Relaxed structures: PdO2F5

Hydrostatic pressure was applied to PdO2F5. The atoms and the lattice relaxed at each pressure.

PdO2F5 (P1), unstable to distortion according to a learned potential, relaxed in LDA (SIESTA):
8
Lattice="1.2823 0.3072 3.7544 -0.4929 4.1513 1.8907 -4.6782 0.3107 3.7197" pbc="T T T"
F -0.8 2.325 2.146
O -2.327 2.295 3.542
Pd 1.251 0.346 3.775
F 0.081 4.302 3.805
F -0.531 0.499 4.428
O -1.856 2.267 4.611
F -3.422 4.313 5.02
F -3.132 2.507 7.246

PdO2F5 (P1), at 0.5 GPa, relaxed in r2SCAN+D3(BJ) (VASP) (doubtful: two programs disagree under rev-vdW-DF2):
8
Lattice="1.2911 0.3165 3.7437 -0.4795 4.3248 1.8759 -4.868 0.2489 3.7685" pbc="T T T"
Pd -0.019 0.032 0.029
F 0.594 0.161 1.915
F -0.827 2.493 2.166
O -2.432 2.365 3.534
F -0.518 0.577 4.401
O -1.987 2.338 4.61
F -3.582 4.346 5.079
F -3.259 2.449 7.263

PdO2F5 (P1), at 0.5 GPa, relaxed in rev-vdW-DF2 (VASP) (doubtful: two programs disagree under rev-vdW-DF2):
8
Lattice="1.3139 0.3189 3.8047 -0.5219 4.3769 1.9165 -4.8751 0.322 3.7967" pbc="T T T"
F 0.591 0.176 1.929
F -0.857 2.54 2.18
O -2.426 2.426 3.64
Pd 1.279 0.366 3.817
F -0.525 0.56 4.461
O -1.939 2.335 4.709
F -3.636 4.507 5.117
F -3.279 2.554 7.35

PdO2F5 (P1), at 0.5 GPa, relaxed in LDA (SIESTA):
8
Lattice="1.2831 0.3089 3.7491 -0.4908 4.1326 1.891 -4.6632 0.3128 3.7079" pbc="T T T"
F -0.794 2.305 2.147
O -2.319 2.289 3.54
Pd 1.253 0.345 3.767
F 0.088 4.284 3.799
F -0.529 0.497 4.418
O -1.855 2.268 4.612
F -3.403 4.297 5.008
F -3.119 2.509 7.224

PdO2F5 (P1), at 1 GPa, relaxed in r2SCAN+D3(BJ) (VASP) (doubtful: two programs disagree under rev-vdW-DF2):
8
Lattice="1.2897 0.3173 3.7383 -0.4772 4.2954 1.8759 -4.849 0.2502 3.7581" pbc="T T T"
Pd -0.017 0.028 0.027
F -0.819 2.46 2.165
O -2.423 2.35 3.528
F 0.118 4.455 3.787
F -0.518 0.57 4.394
O -1.985 2.34 4.607
F -3.557 4.322 5.069
F -3.246 2.448 7.246

PdO2F5 (P1), at 1 GPa, relaxed in rev-vdW-DF2 (VASP) (doubtful: two programs disagree under rev-vdW-DF2):
8
Lattice="1.3149 0.3178 3.7982 -0.5239 4.3364 1.9159 -4.8579 0.3288 3.7822" pbc="T T T"
F 0.597 0.173 1.921
F -0.853 2.496 2.178
O -2.419 2.411 3.64
Pd 1.281 0.361 3.807
F -0.524 0.55 4.449
O -1.938 2.331 4.711
F -3.619 4.479 5.099
F -3.266 2.557 7.325

PdO2F5 (P1), at 1 GPa, relaxed in LDA (SIESTA):
8
Lattice="1.2832 0.3089 3.7436 -0.4949 4.1122 1.8914 -4.6541 0.3209 3.6982" pbc="T T T"
F -0.795 2.283 2.145
O -2.315 2.284 3.543
Pd 1.253 0.344 3.757
F 0.083 4.262 3.793
F -0.528 0.494 4.407
O -1.855 2.267 4.617
F -3.397 4.287 4.997
F -3.113 2.515 7.205

PdO2F5 (P1), at 1.5 GPa, relaxed in r2SCAN+D3(BJ) (VASP) (doubtful: two programs disagree under rev-vdW-DF2):
8
Lattice="1.2879 0.3185 3.7347 -0.4746 4.2676 1.8772 -4.8301 0.2513 3.7504" pbc="T T T"
Pd -0.016 0.024 0.026
F -0.812 2.429 2.166
O -2.414 2.336 3.524
F 0.122 4.424 3.785
F -0.517 0.566 4.388
O -1.986 2.347 4.607
F -3.532 4.297 5.064
F -3.231 2.447 7.233

PdO2F5 (P1), at 1.5 GPa, relaxed in rev-vdW-DF2 (VASP) (doubtful: two programs disagree under rev-vdW-DF2):
8
Lattice="1.314 0.3182 3.7928 -0.5244 4.3009 1.917 -4.8418 0.3338 3.7719" pbc="T T T"
F 0.6 0.17 1.915
F -0.848 2.457 2.179
O -2.413 2.396 3.636
Pd 1.281 0.357 3.8
F -0.523 0.543 4.44
O -1.941 2.336 4.713
F -3.6 4.451 5.089
F -3.255 2.559 7.307

PdO2F5 (P1), at 1.5 GPa, relaxed in LDA (SIESTA):
8
Lattice="1.2843 0.319 3.7396 -0.4839 4.0895 1.8991 -4.6463 0.3171 3.6911" pbc="T T T"
F -0.778 2.251 2.161
O -2.319 2.271 3.527
Pd 1.263 0.34 3.758
F 0.115 4.245 3.798
F -0.519 0.5 4.396
O -1.893 2.307 4.614
F -3.363 4.252 5.011
F -3.101 2.51 7.191
